Computed properties of TaIrCu2 (P4/mmm)

This crystal was built from TaIrCo2 (P4/mmm; itself made from TaCo3 by substitution) by replacing Co by Cu.

Structure relaxed by PBEsol in our DFT code. Relaxed separately: the machine-learned potential SevenNet-l3i5.

Computing times, on virtual CPUs of a shared Intel Xeon (Granite Rapids) server
Method | k-points | One run
PBEsol (our DFT code) | 10×10×10 | 37 s on 1 CPU
r2SCAN (our DFT code) | 10×10×10 | 58 s on 1 CPU
SevenNet-l3i5 | n/a | under 1 s on 1 CPU
One run is the wall time to compute the 4-atom cell from scratch, at fixed geometry with those k-points, plus any analysis of its bands, orbitals and charges, which differs between methods.

The plasma energy is the unscreened one, from the bands' slopes on the Fermi surface, which was sampled on a fine grid of its own, and not on the k-mesh. It is not the plasmon's energy, which is shifted by transitions between bands. Among metals that have been measured, Drude fits to optical data mostly come within 10% of such values for simple and noble metals. They are up to about 40% lower for transition metals and their compounds, and lower still for strongly correlated ones. The mean over directions is a root mean square, and can be far from the value in any one direction: here the values in the basal plane and along c differ by a factor of up to 1.6. Spin-orbit coupling can matter with Ir and Ta: in tests on metals with 5d elements, it lowered the plasma energy by 5% typically and 17% at most. The product ρλ of resistivity and mean free path follows from the Fermi surface alone, which was sampled on a fine grid of its own, and not on the k-mesh. It assumes one mean free path λ for all electrons, and gives neither ρ nor λ by itself. The smaller it is, the less resistivity a thin film's or wire's surfaces add. As a guide to real films it is rough: among metals that have been measured, fits to resistivity against thickness match it for some, and are larger for most, at times tenfold. The mean over directions is a harmonic one, and can be far from the value in any one direction: here the values in the basal plane and along c differ by a factor of up to 2.3. Spin-orbit coupling can matter with Ir and Ta: in tests on W and Pt, it raised ρλ by 10 to 25%.

The crystal is tetragonal (P4/mmm). Its primitive cell in POSCAR format:
TaIrCu2
1.0
3.7085 0 0
0 3.7085 0
0 0 3.9899
Cu Ta Ir
2 1 1
Direct
0.5 0 0.5
0 0.5 0.5
0 0 0
0.5 0.5 0

Property | Method and value
Formation energy (eV/atom) | PBEsol gives −0.041, SevenNet-l3i5 gives −0.115
Volume per atom (Å³) | PBEsol gives 13.72, SevenNet-l3i5 gives 14.19
Drude plasma energy (mean over directions), in eV | PBEsol gives 5.43
Resistivity times mean free path, ρλ (mean over directions), in 10⁻¹⁶ Ω m² | PBEsol gives 7.2

It has no band gap in PBEsol.

At 0 K, PBEsol finds an imaginary vibration in a supercell of 108 atoms, which may only come from too few k-points, though PBEsol in the program VASP finds no imaginary vibration at the zone centre.